Crystal record: KNaC2N2 (C2/c)

This crystal was derived from NaCN (Pmmn) by replacing 50% of the Na by K in an ordered pattern.

r2SCAN: meta-GGA DFT (our DFT code), gave the structure
HSE06: hybrid DFT (VASP), at the r2SCAN geometry
PBEsol: plane-wave DFT (our DFT code), relaxed for itself

Computing times, on virtual CPUs of a shared AMD EPYC server
Method | k-points | One run
r2SCAN (our DFT code) | 5×5×5 | 72 s on 1 CPU
PBEsol (our DFT code) | 5×5×5 | 43 s on 1 CPU
MS2 (GPAW) | 5×5×5 | not given
HSE06 (VASP) | 3×3×3 | not given
DD-r2SCANH (VASP) | 3×3×3 | not given
One run is the wall time to compute the 12-atom cell from scratch, at fixed geometry with those k-points, plus any analysis of its bands, orbitals and charges, which differs between methods. One run of DD-r2SCANH (VASP) leaves out the run for its permittivity.

The formation energy's elemental references include diamond-cubic C.

The crystal is monoclinic (C2/c). Its primitive cell in POSCAR format:
KNaC2N2
1.0
-4.1535 -0.0085 -4.6171
4.1535 0.0085 -4.6171
4.1369 -5.9174 0
C N K Na
4 4 2 2
Direct
0.5342 0.1086 0.0031
0.1086 0.5342 0.9969
0.4658 0.8914 0.4969
0.8914 0.4658 0.5031
0.7179 0.1358 0.0037
0.1358 0.7179 0.9963
0.2821 0.8642 0.4963
0.8642 0.2821 0.5037
0.3815 0.3815 0.5
0.6185 0.6185 0
0.8866 0.8866 0.5
0.1134 0.1134 0

Property | r2SCAN | HSE06 | PBEsol
Band gap (eV) | 5.15 | 6.34 | 4.69
Formation energy (eV/atom) | −0.376 | n/a | −0.182
Volume per atom (Å³) | 18.94 | n/a | 18.74
Mean static permittivity | 5.5 | n/a | 5.8

In r2SCAN the gap is direct in this ordered cell; the valence edge is mainly C p and N p; the conduction edge is mainly C p and N p. The hybrid DD-r2SCANH in the program VASP disagrees on the band gap, giving 9.38 eV. Local-orbital LDA in the program SIESTA disagrees on the volume per atom, giving 16.98 Å³.

At 0 K, r2SCAN finds no imaginary vibration at the zone centre, though the machine-learned potential PET-OMAD-S finds almost no stiffness against one strain.